Relaxed structures: O

In pure O, every O atom was replaced by S or Se. Each began in the structure of O, and the atoms and the lattice relaxed within its symmetry.

O (R-3m), spin-polarized, relaxed in r2SCAN+D3(BJ) (VASP) (doubtful):
{"group": "R-3m", "cell": {"a": 5.227, "c": 4.132}, "sites": [["O", "6c", 0, 0, 0.3521]]}

O (R-3m), spin-polarized, relaxed in rev-vdW-DF2 (VASP):
{"group": "R-3m", "cell": {"a": 5.333, "c": 4.196}, "sites": [["O", "6c", 0, 0, 0.3529]]}

O (R-3m), spin-polarized, relaxed in LDA (Quantum ESPRESSO):
{"group": "R-3m", "cell": {"a": 4.945, "c": 3.968}, "sites": [["O", "6c", 0, 0, 0.3474]]}

S (C2/m), unstable to distortion according to a learned potential, relaxed in r2SCAN+D3(BJ) (VASP) (doubtful):
{"group": "C2/m", "cell": {"a": 4.69, "b": 4.69, "c": 3.863, "beta": 91.12}, "sites": [["S", "4i", 0.2062, 0, 0.0866]]}

S (C2/m), unstable to distortion according to a learned potential, relaxed in rev-vdW-DF2 (VASP):
{"group": "C2/m", "cell": {"a": 4.705, "b": 4.723, "c": 3.818, "beta": 90.29}, "sites": [["S", "4i", 0.2069, 0, 0.0901]]}

S (C2/m), unstable to distortion according to a learned potential, relaxed in LDA (Quantum ESPRESSO):
{"group": "C2/m", "cell": {"a": 4.558, "b": 4.607, "c": 3.774, "beta": 93.25}, "sites": [["S", "4i", 0.2112, 0, 0.9118]]}

Se (C2/m), unstable to distortion according to a learned potential, relaxed in r2SCAN+D3(BJ) (VASP) (doubtful):
{"group": "C2/m", "cell": {"a": 5.235, "b": 5.111, "c": 4.069, "beta": 91.52}, "sites": [["Se", "4i", 0.2144, 0, 0.092]]}

Se (C2/m), unstable to distortion according to a learned potential, relaxed in rev-vdW-DF2 (VASP):
{"group": "C2/m", "cell": {"a": 5.203, "b": 5.166, "c": 4.006, "beta": 93.02}, "sites": [["Se", "4i", 0.2209, 0, 0.0985]]}

Se (C2/m), unstable to distortion according to a learned potential, relaxed in LDA (Quantum ESPRESSO):
{"group": "C2/m", "cell": {"a": 5.066, "b": 5.052, "c": 3.953, "beta": 95.66}, "sites": [["Se", "4i", 0.2126, 0, 0.9005]]}
